Relaxed structures: TaNbC2

Films of TaNbC2 with (10-10) faces were cut to different thicknesses. Each has the bulk's composition, and bare surfaces. Indices refer to the conventional cell of the ordered crystal (R-3m). On the cubic axes of the simpler crystal in which Nb and Ta aren't told apart, (10-10) is of the type {211}. The in-plane lattice was held at the bulk's, and all atoms relaxed.

The (10-10) surface of TaNbC2 (R-3m), 3.7 Å film, relaxed in PBE (VASP):
16
Lattice="3.169 0 0 0 15.5233 0 0 0 15.7439" pbc="T T F"
C 0 6.015 6.714
C 0 13.858 6.741
Ta 1.585 4.612 6.839
Nb 1.585 12.446 6.809
C 1.585 10.023 6.984
C 1.585 2.254 7.056
Ta 1.585 0.058 7.438
Nb 1.585 7.81 7.358
Ta 0 10.291 8.306
Nb 0 2.538 8.386
C 0 8.095 8.687
C 0 0.326 8.76
Ta 0 5.737 8.905
Nb 0 13.426 8.935
C 1.585 4.333 9.03
C 1.585 12.014 9.003

The (10-10) surface of TaNbC2 (R-3m), 4.6 Å film, relaxed in PBE (VASP):
20
Lattice="3.169 0 0 0 15.5233 0 0 0 16.6585" pbc="T T F"
C 1.585 1.311 6.609
C 1.585 9.078 6.613
Ta 1.585 5.159 6.771
Nb 1.585 12.936 6.785
Nb 0 2.427 7.22
Ta 0 10.193 7.252
C 0 6.373 7.455
C 0 14.157 7.471
Ta 1.585 0 8.329
C 1.585 3.886 8.332
Nb 1.585 7.762 8.329
C 1.585 11.637 8.326
C 0 1.366 9.187
C 0 9.15 9.204
Ta 0 5.33 9.406
Nb 0 13.096 9.439
Nb 1.585 2.588 9.873
Ta 1.585 10.364 9.887
C 1.585 6.445 10.046
C 1.585 14.212 10.05

The (10-10) surface of TaNbC2 (R-3m), 5.5 Å film, relaxed in PBE (VASP):
24
Lattice="3.169 0 0 0 15.5233 0 0 0 17.5731" pbc="T T F"
C 1.585 1.369 6.638
C 1.585 9.154 6.622
Ta 1.585 5.107 6.764
Nb 1.585 12.886 6.782
C 0 6.349 7.341
Nb 0 2.421 7.404
Ta 0 10.202 7.423
C 0 14.127 7.376
Nb 1.585 7.735 8.109
Ta 1.585 15.483 8.144
C 1.585 3.895 8.375
C 1.585 11.64 8.381
C 0 1.28 9.198
C 0 9.058 9.192
Ta 0 5.215 9.429
Nb 0 12.963 9.464
Nb 1.585 2.754 10.169
C 1.585 6.571 10.197
Ta 1.585 10.496 10.15
C 1.585 14.349 10.233
Ta 0 0.067 10.809
Nb 0 7.812 10.791
C 0 3.806 10.935
C 0 11.544 10.951
